Relaxed structures: NiSi

In NiSi, every Ni atom was replaced by Pd, Hf or Pt. Each began in the structure of NiSi, and the atoms and the lattice relaxed within its symmetry.

HfSi (Cmcm), relaxed in PBEsol (VASP):
{"group": "Cmcm", "cell": {"a": 3.689, "b": 6.37, "c": 6.63}, "sites": [["Hf", "4b", 0, 0.5, 0], ["Si", "4c", 0, 0.1663, 0.75]]}
